Relaxed structures: Pt3Sn

The amount of Be in Pt3Sn was varied, by putting it in place of one Pt atom in cells of 32, 16 and 8 atoms. In each cell the atoms and the lattice relaxed.

Pt3Sn (Pm-3m), relaxed in PBEsol (our DFT code):
{"group": "Pm-3m", "cell": {"a": 4.006}, "sites": [["Pt", "3c", 0, 0.5, 0.5], ["Sn", "1a", 0, 0, 0]]}

Be substituting for Pt in Pt3Sn (Pm-3m), 4.17% Be, relaxed in PBEsol (our DFT code):
{"group": "P4mm", "cell": {"a": 8.005, "c": 7.998}, "sites": [["Be", "1b", 0.5, 0.5, 0.9129], ["Pt", "1a", 0, 0, 0.0013], ["Pt", "1a", 0, 0, 0.5035], ["Pt", "1b", 0.5, 0.5, 0.5002], ["Pt", "2c", 0, 0.5, 0.0032], ["Pt", "2c", 0, 0.5, 0.5018], ["Pt", "4e", 0, 0.2508, 0.255], ["Pt", "4e", 0, 0.2515, 0.7508], ["Pt", "4f", 0.2517, 0.5, 0.7625], ["Pt", "4f", 0.2537, 0.5, 0.2428], ["Sn", "4d", 0.2484, 0.2484, 0.0052], ["Sn", "4d", 0.2518, 0.2518, 0.5018]]}

Be substituting for Pt in Pt3Sn (Pm-3m), 4.17% Be, relaxed in r2SCAN (VASP):
{"group": "P4mm", "cell": {"a": 8.052, "c": 8.074}, "sites": [["Be", "1b", 0.5, 0.5, 0.8697], ["Pt", "1a", 0, 0, 0.003], ["Pt", "1a", 0, 0, 0.5047], ["Pt", "1b", 0.5, 0.5, 0.5024], ["Pt", "2c", 0, 0.5, 0.0055], ["Pt", "2c", 0, 0.5, 0.5023], ["Pt", "4e", 0, 0.2503, 0.7531], ["Pt", "4e", 0, 0.2504, 0.2556], ["Pt", "4f", 0.2467, 0.5, 0.7608], ["Pt", "4f", 0.2532, 0.5, 0.2467], ["Sn", "4d", 0.2506, 0.2506, 0.5024], ["Sn", "4d", 0.2507, 0.2507, 0.0075]]}

Be substituting for Pt in Pt3Sn (Pm-3m), 4.17% Be, relaxed in HSE06 (our DFT code):
{"group": "P4mm", "cell": {"a": 8.029, "c": 8.007}, "sites": [["Be", "1b", 0.5, 0.5, 0.9049], ["Pt", "1a", 0, 0, 0.0016], ["Pt", "1a", 0, 0, 0.5037], ["Pt", "1b", 0.5, 0.5, 0.5007], ["Pt", "2c", 0, 0.5, 0.0033], ["Pt", "2c", 0, 0.5, 0.5022], ["Pt", "4e", 0, 0.251, 0.2552], ["Pt", "4e", 0, 0.2515, 0.751], ["Pt", "4f", 0.2516, 0.5, 0.7633], ["Pt", "4f", 0.2538, 0.5, 0.2425], ["Sn", "4d", 0.2475, 0.2475, 0.006], ["Sn", "4d", 0.2516, 0.2516, 0.5016]]}

Be substituting for Pt in Pt3Sn (Pm-3m), 8.33% Be, relaxed in PBEsol (our DFT code):
{"group": "I4/mmm", "cell": {"a": 8.002, "c": 7.91}, "sites": [["Be", "2a", 0, 0, 0], ["Pt", "2b", 0, 0, 0.5], ["Pt", "4c", 0, 0.5, 0], ["Pt", "16n", 0, 0.2453, 0.2326], ["Sn", "8h", 0.2426, 0.2426, 0.5]]}

Be substituting for Pt in Pt3Sn (Pm-3m), 8.33% Be, relaxed in r2SCAN (VASP):
{"group": "I4/mmm", "cell": {"a": 8.047, "c": 7.96}, "sites": [["Be", "2a", 0, 0, 0], ["Pt", "2b", 0, 0, 0.5], ["Pt", "4c", 0, 0.5, 0], ["Pt", "16n", 0, 0.245, 0.2313], ["Sn", "8h", 0.2422, 0.2422, 0.5]]}

Be substituting for Pt in Pt3Sn (Pm-3m), 8.33% Be, relaxed in HSE06 (our DFT code):
{"group": "I4/mmm", "cell": {"a": 8.028, "c": 7.91}, "sites": [["Be", "2a", 0, 0, 0], ["Pt", "2b", 0, 0, 0.5], ["Pt", "4c", 0, 0.5, 0], ["Pt", "16n", 0, 0.2448, 0.2315], ["Sn", "8h", 0.2416, 0.2416, 0.5]]}

Be substituting for Pt in Pt3Sn (Pm-3m), 16.7% Be, relaxed in PBEsol (our DFT code):
8
Lattice="4.0523 0.0185 4.0113 0.038 3.9932 3.9932 -4.0143 -0.0182 3.9747" pbc="T T T"
Pt -1.911 1.998 4.021
Pt 0.206 1.904 5.898
Pt -1.911 0.028 5.991
Be 3.193 2.027 6.02
Pt -1.756 3.95 5.989
Pt -1.756 1.995 7.943
Sn -3.811 3.943 7.937
Sn 0.211 3.974 7.967

Be substituting for Pt in Pt3Sn (Pm-3m), 16.7% Be, relaxed in HSE06 (our DFT code):
8
Lattice="4.0734 0.0293 4.0323 0.057 4.0057 4.0057 -4.0164 -0.0266 3.9764" pbc="T T T"
Pt -1.896 2.001 4.027
Pt 0.231 1.913 5.916
Pt -1.896 0.024 6.004
Be 3.177 2.036 6.039
Pt -1.73 3.958 6.002
Pt -1.73 1.999 7.961
Sn -3.787 3.949 7.952
Sn 0.243 3.993 7.997
